Relaxed structures: CrMnAl2

The outermost plane of Al on both faces of a (110) film of CrMnAl2 was replaced by Ga, Cd or In. The film has 20 atoms in its cell. They relaxed, at the in-plane lattice that an earlier step gave it.

A (110) film of CrMnAl2, about 10 Å thick, relaxed in PBEsol:
20
Lattice="5.893 0 0 0 4.0975 0 0 0 21.1942" pbc="T T F"
Al 3.206 2.049 6.245
Al 1.433 0 6.265
Cr 5.764 2.049 6.64
Mn 4.703 0 6.669
Cr 0.004 0 8.526
Al 3.16 0 8.535
Al 1.472 2.049 8.534
Mn 4.583 2.049 8.539
Al 1.418 0 10.597
Mn 4.584 0 10.597
Al 3.202 2.049 10.597
Cr 5.873 2.049 10.597
Cr 0.004 0 12.668
Al 3.16 0 12.66
Al 1.472 2.049 12.66
Mn 4.583 2.049 12.655
Mn 4.703 0 14.525
Cr 5.764 2.049 14.554
Al 1.433 0 14.929
Al 3.206 2.049 14.949

A (110) film of CrMnAl2, about 10 Å thick, with Ga for the outermost Al, spin-polarized, relaxed in PBEsol (doubtful):
20
Lattice="5.893 0 0 0 4.0975 0 0 0 21.7047" pbc="T T F"
Ga 3.189 2.049 6.432
Ga 1.441 0 6.481
Mn 4.691 0 6.903
Cr 5.763 2.049 6.885
Cr 0.014 0 8.781
Al 3.158 0 8.8
Al 1.48 2.049 8.791
Mn 4.58 2.049 8.79
Al 1.421 0 10.852
Mn 4.597 0 10.852
Al 3.205 2.049 10.852
Cr 5.873 2.049 10.852
Cr 0.014 0 12.924
Al 3.158 0 12.905
Al 1.48 2.049 12.914
Mn 4.58 2.049 12.915
Mn 4.691 0 14.802
Cr 5.763 2.049 14.82
Ga 1.441 0 15.224
Ga 3.189 2.049 15.272

A (110) film of CrMnAl2, about 10 Å thick, with Cd for the outermost Al, relaxed in PBEsol:
20
Lattice="5.893 0 0 0 4.0975 0 0 0 21.7047" pbc="T T F"
Cd 1.341 0 5.945
Cd 3.179 2.049 6.127
Mn 4.77 0 6.96
Cr 5.735 2.049 6.959
Cr 0.011 0 8.753
Al 3.15 0 8.76
Al 1.512 2.049 8.782
Mn 4.604 2.049 8.804
Al 1.433 0 10.852
Mn 4.622 0 10.852
Al 3.203 2.049 10.852
Cr 5.864 2.049 10.852
Al 3.15 0 12.945
Al 1.512 2.049 12.922
Mn 4.604 2.049 12.901
Cr 0.011 0 12.951
Mn 4.77 0 14.745
Cr 5.735 2.049 14.745
Cd 3.179 2.049 15.578
Cd 1.341 0 15.76

A (110) film of CrMnAl2, about 10 Å thick, with In for the outermost Al, spin-polarized, relaxed in PBEsol:
20
Lattice="5.893 0 0 0 4.0975 0 0 0 21.7047" pbc="T T F"
In 1.333 0 6.046
In 3.237 2.049 6.099
Mn 4.728 0 6.933
Cr 5.748 2.049 6.938
Cr 0.014 0 8.775
Al 3.155 0 8.782
Al 1.501 2.049 8.792
Mn 4.595 2.049 8.804
Al 1.428 0 10.852
Mn 4.597 0 10.852
Al 3.207 2.049 10.852
Cr 5.872 2.049 10.852
Cr 0.014 0 12.929
Al 3.155 0 12.922
Al 1.501 2.049 12.912
Mn 4.595 2.049 12.901
Mn 4.728 0 14.772
Cr 5.748 2.049 14.766
In 3.237 2.049 15.606
In 1.333 0 15.658
